Crystal record: Ru2Ni3Ag (P4/mmm)

Ru2Ni3Ag was modelled from Fe2Ni3Cu (P4/mmm) by replacing Cu by Ag, then replacing Fe by Ru.

Method
We optimised the atoms and lattice with plane-wave PBEsol in our DFT code, keeping the symmetry. For comparison we relaxed it with the hybrid HSE12s (our DFT code) and the machine-learned potential PET-OMat-S.

Computing times, on virtual CPUs of a shared AMD EPYC server
Method | k-points | One run
PBEsol (our DFT code) | 16×16×4 | 45 s on 1 CPU
r2SCAN (our DFT code) | 16×16×4 | 32 s on 1 CPU
MS1 (VASP) | 16×16×4 | not given
HSE12s (our DFT code) | 13×13×3 | 33 s on 6 CPUs
PET-OMat-S | n/a | under 1 s on 1 CPU
PBEsol+DMFT (w2dynamics) | 18×18×4 | not given
One run is the wall time to compute the 6-atom cell from scratch, at fixed geometry with those k-points, plus any analysis of its bands, orbitals and charges, which differs between methods. DMFT's k-points and times are for primitive cells, which can have fewer atoms, and one run covers its bands and all the iterations of its loop.

The properties listed below are for a state with no moment on Ni. HSE12s tends to make a metal's bands too wide and its moments too large, so a GGA is often nearer to measurement. HSE12s is a refit of the screened hybrid HSE06, with more exact exchange of half the range. The density of states is a broadened average over interpolated bands, and can be 20% or more from the value at the Fermi level itself.

Properties
Property | Method and value
Formation energy (eV/atom) | PBEsol gives 0.178, PET-OMat-S gives 0.175
Volume per atom (Å³) | PBEsol gives 12.43, HSE12s gives 12.46, PET-OMat-S gives 12.92
Bulk modulus (GPa) | PBEsol gives 228, HSE12s gives 206, PET-OMat-S gives 187
Density of states at E_F (states/eV per atom) | PBEsol gives 1.34, HSE12s gives 0.71
Shear modulus (GPa) | PBEsol gives 102, HSE12s gives 87, PET-OMat-S gives 83
Debye temperature from elasticity (K) | PBEsol gives 442, HSE12s gives 409, PET-OMat-S gives 401

It has no band gap in PBEsol, and the states at the Fermi level are mainly Ni d and Ru d. It has none in HSE12s either. The hybrid HSE06 in our DFT code has no result, as it relaxes the parent to another structure. Dynamical mean-field theory (PBEsol+DMFT in w2dynamics; U = 8.5 eV and J = 0.93 eV on Ni d; U = 4.7 eV and J = 0.62 eV on Ru d) describes the paramagnet at 600 K. Such results depend on U and J. The paramagnet is a Fermi liquid. It has a mass enhancement of 1.5 and no large unscreened d moment.

Stability
At 0 K, PBEsol finds no imaginary vibration at the zone centre. In PBEsol it is unstable against its elements.

Structure
The crystal is tetragonal (P4/mmm). Its primitive cell in extended XYZ format, in Å:
6
Lattice="2.6078 0 0 0 2.6078 0 0 0 10.9623" pbc="T T T"
Ru 0 0 1.795
Ru 0 0 9.168
Ni 1.304 1.304 0
Ni 1.304 1.304 3.495
Ni 1.304 1.304 7.468
Ag 0 0 5.481